Relaxed structures: TlBiSeTe

Films of TlBiSeTe with (11-20) faces were cut to different thicknesses. Each has the bulk's composition, and bare surfaces. Indices refer to the conventional cell of the ordered crystal (R3m). The in-plane lattice was held at the bulk's, and all atoms relaxed.

The (11-20) surface of TlBiSeTe (R3m), 4.3 Å film, relaxed in LDA (GPAW):
8
Lattice="7.7803 -0.0053 0 -2.4027 7.1008 0 0 0 15.1705" pbc="T T F"
Tl 1.581 7.038 6.388
Te 1.233 1.79 6.528
Bi 6.507 3.578 6.816
Se 4.123 5.333 6.811
Bi 7.709 0.027 8.355
Se 5.325 1.783 8.36
Te 0.032 5.34 8.642
Tl 2.782 3.487 8.783

The (11-20) surface of TlBiSeTe (R3m), 6.5 Å film, relaxed in LDA (GPAW):
12
Lattice="7.7803 -0.0053 0 -2.4027 7.1008 0 0 0 17.3409" pbc="T T F"
Tl 4.23 0.056 6.517
Te 1.093 1.767 6.475
Bi -1.128 3.393 6.659
Se 3.957 5.389 6.7
Se 5.346 1.957 8.67
Tl 2.715 3.545 8.67
Te 0.046 5.402 8.67
Bi 5.167 6.91 8.67
Se 3.957 5.389 10.641
Bi -1.128 3.393 10.682
Tl 4.23 0.056 10.824
Te 1.093 1.767 10.866

The (11-20) surface of TlBiSeTe (R3m), 8.7 Å film, relaxed in LDA (GPAW):
16
Lattice="7.7803 -0.0053 0 -2.4027 7.1008 0 0 0 19.5114" pbc="T T F"
Tl 4.069 0.037 6.499
Te 1.196 1.767 6.488
Se 4.116 5.337 6.66
Bi 6.462 3.486 6.807
Bi 5.288 7.067 8.409
Se 5.35 1.824 8.619
Tl 2.788 3.545 8.586
Te 0.021 5.314 8.604
Te 1.222 1.764 10.908
Se 4.149 5.375 10.892
Tl 1.586 7.095 10.926
Bi 6.49 3.516 11.103
Bi 5.261 7.036 12.704
Se 5.318 1.786 12.851
Tl 2.868 3.587 13.013
Te -0.005 5.318 13.023
